Hexagonal W3Ru3Al2Si from first principles

W3Ru3Al2Si was modelled from MoRuSi (P-62m; itself made from ZrRuSi by substitution) by replacing Mo by W, then replacing 66.7% of the Si by Al in an ordered pattern.

PBE: plane-wave DFT (VASP), gave the structure
PET-OMat-S: machine-learned potential, relaxed for itself
r2SCAN: meta-GGA DFT (VASP), at the PBE geometry

Computing times, on virtual CPUs of a shared server
Method | k-points | One run
PBE (VASP) | 6×6×8 | 2.2 min on 1 CPU
r2SCAN (VASP) | 6×6×8 | 3.8 min on 2 CPUs
PET-OMat-S | n/a | 1.1 s on 1 CPU
One run is the wall time to compute the 9-atom cell from scratch, at fixed geometry with those k-points, plus any analysis of its bands, orbitals and charges, which differs between methods.

A machine-learned potential finds that this structure, once disturbed, distorts and gains at least 60 meV per atom. The density of states is a broadened average over interpolated bands, and can be 20% or more from the value at the Fermi level itself.

Volume per atom (Å³): PBE gives 14.85, PET-OMat-S gives 14.71
Bulk modulus (GPa): PET-OMat-S gives 215
Density of states within 0.4 eV of E_F (states/eV per atom): PBE gives 0.77, r2SCAN gives 0.70

It has no band gap in PBE, and the states at the Fermi level are mainly W d and Ru d.

At 0 K, PET-OMat-S finds it unstable, with imaginary vibration in a supercell of 72 atoms (down to 89i cm⁻¹).

data_W3Ru3Al2Si
_symmetry_space_group_name_H-M 'P-6'
_symmetry_Int_Tables_number 174
_cell_length_a 6.183
_cell_length_b 6.183
_cell_length_c 4.038
_cell_angle_alpha 90
_cell_angle_beta 90
_cell_angle_gamma 120
loop_
_atom_site_label
_atom_site_fract_x
_atom_site_fract_y
_atom_site_fract_z
Al1 0 0 0.5
Si1 0.6667 0.3333 0
Al2 0.3333 0.6667 0
W1 0.5424 0.0063 0.5
Ru1 0.2581 0.0075 0